Relaxed structures: CdHgOSe

In CdHgOSe, one Hg atom in 8 was replaced by Cu or Au. All runs used one cell of 32 atoms, in which the atoms and the lattice relaxed.

CdHgOSe (Pca21), relaxed in PBEsol:
{"group": "Pca2_1", "cell": {"a": 6.69, "b": 7.917, "c": 6.386}, "sites": [["Cd", "4a", 0.1206, 0.5794, 0.1054], ["Hg", "4a", 0.0352, 0.1437, 0.0026], ["O", "4a", 0.0898, 0.5954, 0.4455], ["Se", "4a", 0.0699, 0.162, 0.4226]]}

Cu substituting for Hg in CdHgOSe (Pca21), 1 in 8, spin-polarized, relaxed in PBEsol:
32
Lattice="-6.5869 -0.0136 -6.3026 6.6969 0.007 -6.4188 0.0431 -7.8449 -6.3647" pbc="T T T"
Se 0.569 -6.613 -16.613
Cd -0.628 -4.62 -15.272
Se 2.915 -6.552 -13.311
Se -3.947 -6.564 -13.169
O -0.531 -4.671 -13.098
Se -0.171 -0.958 -13.042
Hg 0.312 -6.768 -12.732
Cd -2.455 -4.609 -12.056
Cd 4.251 -4.58 -12.092
Cd 0.859 -3.287 -12.085
Se 0.537 -6.581 -10.094
Se -2.817 -1.307 -10.043
Se 3.943 -1.313 -10.039
O -2.625 -4.715 -9.877
O 3.991 -4.703 -9.926
O 0.648 -3.203 -9.903
Hg -3.503 -6.768 -9.55
Hg -0.172 -1.135 -9.554
Hg 3.165 -6.74 -9.517
Cd 2.586 -3.319 -8.906
Cd -0.694 -4.614 -8.821
Cd -4.006 -3.363 -8.803
Se -0.504 -1.315 -6.896
O 2.795 -3.123 -6.743
O -0.467 -4.78 -6.64
O -3.869 -3.185 -6.639
Hg 3.747 -1.092 -6.425
Cu 0.275 -6.527 -6.286
Hg -3.124 -1.079 -6.298
Cd 0.877 -3.253 -5.679
O 0.64 -3.172 -3.507
Hg -0.138 -1.116 -2.983

Au substituting for Hg in CdHgOSe (Pca21), 1 in 8, relaxed in PBEsol:
32
Lattice="-6.5868 -0.0067 -6.2993 6.7022 -0.0095 -6.4218 0.0597 -7.9326 -6.3702" pbc="T T T"
Se 0.508 -6.741 -16.59
Cd -0.6 -4.688 -15.262
Se 3.021 -6.644 -13.314
Se -3.865 -6.64 -13.151
O -0.463 -4.713 -13.085
Se -0.161 -1.167 -13.119
Hg 0.407 -6.804 -12.745
Cd -2.399 -4.676 -12.062
Cd 4.255 -4.604 -12.066
Cd 0.948 -3.394 -12.023
Se 0.56 -6.684 -10.078
Se -2.823 -1.299 -10.036
Se 3.874 -1.303 -10.036
O -2.631 -4.761 -9.881
O 4.01 -4.759 -9.912
O 0.671 -3.265 -9.868
Hg -3.575 -6.8 -9.59
Hg 3.199 -6.817 -9.473
Hg -0.184 -1.207 -9.501
Cd -0.695 -4.693 -8.85
Cd 2.624 -3.373 -8.884
Cd -3.987 -3.375 -8.81
Se -0.451 -1.276 -6.841
O -0.476 -4.619 -6.651
O 2.851 -3.177 -6.731
O -3.836 -3.199 -6.644
Au -0.038 -6.677 -6.485
Hg 3.771 -1.127 -6.42
Hg -3.096 -1.086 -6.312
Cd 0.954 -3.227 -5.66
O 0.648 -3.22 -3.502
Hg -0.207 -1.163 -3.1
